Relaxed structures: TiMo2S3Se3

Sheets with different numbers of layers were taken from layered TiMo2S3Se3, stacked as in the bulk. Each sheet stands free in vacuum, and its atoms and in-plane lattice relaxed.

A sheet of TiMo2S3Se3 (Cm), 1 layer, relaxed in HSE06+D3 (VASP):
9
Lattice="3.2527 0 0 -1.6263 8.4683 0 0 0 16.4931" pbc="T T F"
Se 0 3.785 6.519
Se 1.626 0.954 6.569
S 1.626 6.552 6.882
Mo 1.626 2.915 8.221
Ti 0 0.102 8.285
Mo 0 5.492 8.322
S 1.626 1.011 9.736
S 0 3.683 9.801
Se 1.626 6.555 9.947

A sheet of TiMo2S3Se3 (Cm), 1 layer, relaxed in rVV10 (our DFT code):
9
Lattice="3.3241 0 0 -1.6621 8.6542 0 0 0 16.4931" pbc="T T F"
Se 1.662 0.969 6.535
Se 0 3.872 6.485
S 1.662 6.707 6.857
Mo 1.662 2.972 8.221
Ti 0 0.078 8.289
Mo 0 5.639 8.326
S 1.662 1.021 9.746
S 0 3.771 9.822
Se 1.662 6.703 10

A sheet of TiMo2S3Se3 (Cm), 1 layer, relaxed in r2SCAN+D3(BJ) (our DFT code):
9
Lattice="3.2837 0 0 -1.6418 8.5455 0 0 0 16.4931" pbc="T T F"
Se 0 3.82 6.516
Se 1.642 0.96 6.57
S 1.642 6.616 6.87
Mo 1.642 2.94 8.222
Ti 0 0.08 8.287
Mo 0 5.56 8.321
S 1.642 1.017 9.733
S 0 3.724 9.802
Se 1.642 6.615 9.961

A sheet of TiMo2S3Se3 (Cm), 2 layers, relaxed in HSE06+D3 (VASP):
18
Lattice="3.2512 0 0 -1.6256 8.4663 0 0 0 22.7656" pbc="T T F"
Se 1.626 0.946 6.527
Se 0 3.773 6.491
S 1.626 6.533 6.85
Ti 0 0.085 8.239
Mo 1.626 2.899 8.19
Mo 0 5.477 8.298
S 1.626 0.987 9.689
S 0 3.667 9.767
Se 1.626 6.553 9.912
Se 1.626 4.55 12.827
Se 0 1.726 12.888
S 0 7.331 13.186
Mo 0 3.687 14.531
Ti 1.626 0.876 14.598
Mo 1.626 6.265 14.617
S 0 1.788 16.051
S 1.626 4.462 16.106
Se 0 7.323 16.249

A sheet of TiMo2S3Se3 (Cm), 2 layers, relaxed in rVV10 (our DFT code):
18
Lattice="3.3267 0 0 -1.6634 8.6614 0 0 0 22.7656" pbc="T T F"
Se 1.663 0.978 6.518
Se 0 3.878 6.487
S 1.663 6.711 6.85
Mo 1.663 2.971 8.222
Ti 0 0.074 8.268
Mo 0 5.648 8.329
S 1.663 1.01 9.728
S 0 3.774 9.813
Se 1.663 6.725 9.992
Se 0 1.744 12.825
Se 1.663 4.643 12.768
S 0 7.497 13.133
Mo 0 3.748 14.504
Ti 1.663 0.855 14.577
Mo 1.663 6.423 14.593
S 0 1.8 16.035
S 1.663 4.557 16.099
Se 0 7.481 16.274

A sheet of TiMo2S3Se3 (Cm), 2 layers, relaxed in r2SCAN+D3(BJ) (our DFT code):
18
Lattice="3.2822 0 0 -1.6411 8.5452 0 0 0 22.7656" pbc="T T F"
Se 0 3.812 6.534
Se 1.641 0.957 6.573
S 1.641 6.604 6.881
Mo 1.641 2.926 8.238
Ti 0 0.067 8.287
Mo 0 5.552 8.34
S 1.641 0.996 9.733
S 0 3.714 9.812
Se 1.641 6.62 9.969
Se 0 1.737 12.843
Se 1.641 4.587 12.783
S 0 7.401 13.128
Mo 0 3.714 14.488
Ti 1.641 0.857 14.553
Mo 1.641 6.338 14.571
S 0 1.794 16.002
S 1.641 4.507 16.063
Se 0 7.388 16.217
